Relaxed structures: GeO2

Biaxial strain was applied to GeO2 in the (001) plane. Positive strain is tensile. The atoms and the rest of the lattice relaxed, so that the only stress is the imposed one.

GeO2 (P42/mnm), +0.8% biaxial strain in the (001) plane, relaxed in PBE (VASP):
{"group": "P4_2/mnm", "cell": {"a": 4.522, "c": 2.894}, "sites": [["Ge", "2a", 0, 0, 0], ["O", "4f", 0.1922, 0.8078, 0.5]]}

GeO2 (P42/mnm), +1.6% biaxial strain in the (001) plane, relaxed in PBE (VASP):
{"group": "P4_2/mnm", "cell": {"a": 4.558, "c": 2.882}, "sites": [["Ge", "2a", 0, 0, 0], ["O", "4f", 0.1914, 0.8086, 0.5]]}

GeO2 (P42/mnm), +2.4% biaxial strain in the (001) plane, relaxed in PBE (VASP):
{"group": "P4_2/mnm", "cell": {"a": 4.594, "c": 2.87}, "sites": [["Ge", "2a", 0, 0, 0], ["O", "4f", 0.1905, 0.8095, 0.5]]}

GeO2 (P42/mnm), +2.4% biaxial strain in the (001) plane, other dimensions held, relaxed in PBE (VASP):
{"group": "P4_2/mnm", "cell": {"a": 4.594, "c": 2.908}, "sites": [["Ge", "2a", 0, 0, 0], ["O", "4f", 0.1903, 0.8097, 0.5]]}
